Orthorhombic Rb4NaI5 from first principles

Rb4NaI5 was built from Rb4KI5 (Immm) by replacing K by Na.

Method
VASP relaxed the cell in PBEsol, with PBE PAW potentials (Na_pv, Rb_sv, I), a 520 eV cutoff, Gaussian smearing of 0.02 eV. That geometry also served for the hybrid HSE06 (VASP).

Computing times, on virtual CPUs of a shared Intel Xeon server
Method | k-points | One run
PBEsol (VASP) | 5×5×5 | 3.5 min on 2 CPUs
r2SCAN (VASP) | 5×5×5 | 3.9 min on 8 CPUs
TPSSh (VASP) | 3×3×3 | 5.2 min on 16 CPUs
HSE06 (VASP) | 3×3×3 | 3.6 min on 16 CPUs
One run is the wall time to compute the 10-atom cell from scratch, at fixed geometry with those k-points, plus any analysis of its bands, orbitals and charges, which differs between methods.

Spin-orbit coupling is left out of the properties listed below, though the crystal holds I. The formation energy's elemental references include the I2 molecule.

Structure
The crystal is orthorhombic (Immm). Its primitive cell in JSON:
{"lattice_angstrom": [[-4.9884, 0.0, 0.0], [0.0, 7.1848, 0.0], [2.4942, -3.5924, -12.6734]], "species": ["Na", "Rb", "Rb", "Rb", "Rb", "I", "I", "I", "I", "I"], "fractional": [[0.0, 0.0, 0.0], [0.8072, 0.8072, 0.6144], [0.1928, 0.1928, 0.3856], [0.5993, 0.5993, 0.1985], [0.4007, 0.4007, 0.8015], [0.0, 0.5, 0.0], [0.4141, 0.9141, 0.8281], [0.5859, 0.0859, 0.1719], [0.2033, 0.7033, 0.4066], [0.7967, 0.2967, 0.5934]]}

Properties
Property | Method and value
Band gap (eV) | PBEsol gives 3.59, HSE06 gives 4.72
Formation energy (eV/atom) | PBEsol gives −1.579
Volume per atom (Å³) | PBEsol gives 45.42
Bulk modulus (GPa) | PBEsol gives 12

In PBEsol the gap is direct; the valence edge is mainly I p; the conduction edge is mainly I s, Rb s and Na s. OFR2 in the program VASP has no result, as it failed a test of convergence.

Stability
At 0 K, PBEsol finds it unstable, with imaginary vibration at the zone centre (down to 46i cm⁻¹).